Relaxed structures: Co5Pd

In Co5Pd, the spins of the Co atoms were started parallel, alternating in sign from one plane of Co to the next, or absent. Indices refer to the conventional cell of the ordered crystal (Cm). On the hexagonal axes of the simpler crystal in which Co and Pd aren't told apart, (010) is of the type {11-20}. The atoms, the lattice and the sizes of the moments relaxed in each state.

Co5Pd (Cm), no spin, relaxed in PBEsol:
{"group": "Cm", "cell": {"a": 9.151, "b": 2.499, "c": 5.863, "beta": 105.28}, "sites": [["Co", "2a", 0.0224, 0.5, 0.7911], ["Co", "2a", 0.1397, 0, 0.537], ["Co", "2a", 0.3131, 0.5, 0.8525], ["Co", "2a", 0.3667, 0.5, 0.4815], ["Co", "2a", 0.4674, 0, 0.203], ["Pd", "2a", 0.1906, 0, 0.1348]]}
